Crystal record: In5AlSb4As2 (Cm)

This crystal was derived from Ga5AlP4As2 (Cm; itself made from GaP by substitution) by replacing Ga by In, then replacing P by Sb.

The geometry is from PBEsol (420 eV cutoff) under symmetry constraints. Single-point runs followed with the hybrid HSE06. Values from the machine-learned potential PET-OMAD-S follow a separate relaxation.

Computing times, on virtual CPUs of a shared Intel Xeon (Granite Rapids) server
Method | k-points | One run
PBEsol | 4×4×4 | 3.7 min on 1 CPU
r2SCAN+D3(BJ)-ATM | 4×4×4 | 2.1 min on 1 CPU
HSE06 | 2×2×2 | 5.5 min on 2 CPUs
PET-OMAD-S | n/a | under 1 s on 1 CPU
One run is the wall time to compute the 12-atom cell from scratch, at fixed geometry with those k-points, plus any analysis of its bands, orbitals and charges, which differs between methods.

The crystal is monoclinic (Cm). Its primitive cell in POSCAR format:
In5AlSb4As2
1.0
3.8634 -6.6771 0.005
3.8634 6.6771 0.005
-2.5662 0 7.2936
Al Sb In As
1 4 5 2
Direct
0.1553 0.1553 0.5129
0.712 0.3713 0.1238
0.0491 0.0491 0.1456
0.527 0.527 0.6194
0.3713 0.712 0.1238
0.3237 0.9986 0.9826
0.8519 0.5009 0.509
0.6698 0.6698 0.0018
0.5009 0.8519 0.509
0.9986 0.3237 0.9826
0.2031 0.8872 0.6198
0.8872 0.2031 0.6198

Al has 2 As at 2.51 and 2 Sb at 2.68 to 2.71 Å.

Band gap (eV): PBEsol gives 0.00, HSE06 gives 0.27
Formation energy (eV/atom): PBEsol gives −0.110, PET-OMAD-S gives −0.114
Volume per atom (Å³): PBEsol gives 31.37, PET-OMAD-S gives 31.35
Bulk modulus (GPa): PBEsol gives 48, PET-OMAD-S gives 45
Highest TO phonon at Γ (cm⁻¹): PBEsol gives 301, PET-OMAD-S gives 298

It has no band gap in PBEsol. r2SCAN+D3(BJ)-ATM in a DFT program disagrees on the formation energy, giving −0.258 eV/atom.

At 0 K, PBEsol finds no imaginary vibration at the zone centre.